Relaxed structures: SnZrSe2Te2

Biaxial strain was applied to a sheet of SnZrSe2Te2 in its plane. Positive strain is tensile. Only the atoms relaxed in the strained cells.

A sheet of SnZrSe2Te2, -1.2% biaxial strain in its plane, relaxed in PBE (VASP):
6
Lattice="3.8097 0 0 0 6.9183 0 0 0 16.7292" pbc="T T F"
Te 1.905 1.114 6.47
Se 0 4.706 6.81
Zr 0 0 8.365
Sn 1.905 3.459 8.365
Se 0 2.213 9.919
Te 1.905 5.805 10.259

A sheet of SnZrSe2Te2, +1.2% biaxial strain in its plane, relaxed in PBE (VASP):
6
Lattice="3.9022 0 0 0 7.0864 0 0 0 16.7292" pbc="T T F"
Te 1.951 1.137 6.508
Se 0 4.825 6.851
Zr 0 0 8.365
Sn 1.951 3.543 8.365
Se 0 2.261 9.878
Te 1.951 5.949 10.221

A sheet of SnZrSe2Te2, +2.4% biaxial strain in its plane, relaxed in PBE (VASP):
6
Lattice="3.9485 0 0 0 7.1704 0 0 0 16.7292" pbc="T T F"
Te 1.974 1.149 6.527
Se 0 4.885 6.872
Zr 0 0 8.365
Sn 1.974 3.585 8.365
Se 0 2.285 9.857
Te 1.974 6.022 10.202
